Relaxed structures: GeBi2Sb2Te7

A uniaxial stress strained GeBi2Sb2Te7 along [11-20]. Positive strain is tensile. Indices refer to the conventional cell of the ordered crystal (P-3m1). The atoms and the rest of the lattice relaxed, so that the only stress is the imposed one.

GeBi2Sb2Te7 (P-3m1), -3% uniaxial strain along [11-20], relaxed in rev-vdW-DF2 (VASP):
{"group": "C2/m", "cell": {"a": 7.575, "b": 4.215, "c": 24.147, "beta": 91.05}, "sites": [["Bi", "4i", 0.167, 0.5, 0.4132], ["Ge", "2a", 0, 0, 0], ["Sb", "4i", 0.1667, 0.5, 0.1529], ["Te", "2c", 0, 0, 0.5], ["Te", "4i", 0.0009, 0, 0.2242], ["Te", "4i", 0.1661, 0.5, 0.9302], ["Te", "4i", 0.1666, 0.5, 0.6614]]}

GeBi2Sb2Te7 (P-3m1), -4.5% uniaxial strain along [11-20], relaxed in rev-vdW-DF2 (VASP):
{"group": "C2/m", "cell": {"a": 7.599, "b": 4.15, "c": 24.313, "beta": 91.57}, "sites": [["Bi", "4i", 0.1673, 0.5, 0.4133], ["Ge", "2a", 0, 0, 0], ["Sb", "4i", 0.1664, 0.5, 0.1527], ["Te", "2c", 0, 0, 0.5], ["Te", "4i", 0.0012, 0, 0.224], ["Te", "4i", 0.1659, 0.5, 0.9303], ["Te", "4i", 0.1666, 0.5, 0.6613]]}

GeBi2Sb2Te7 (P-3m1), -4.5% uniaxial strain along [11-20], other dimensions held, relaxed in rev-vdW-DF2 (VASP):
{"group": "C2/m", "cell": {"a": 7.527, "b": 4.15, "c": 23.828, "beta": 90.0}, "sites": [["Bi", "4i", 0.1698, 0.5, 0.4124], ["Ge", "2a", 0, 0, 0], ["Sb", "4i", 0.1606, 0.5, 0.1538], ["Te", "2c", 0, 0, 0.5], ["Te", "4i", 0.0081, 0, 0.7736], ["Te", "4i", 0.1598, 0.5, 0.6636], ["Te", "4i", 0.1683, 0.5, 0.9299]]}
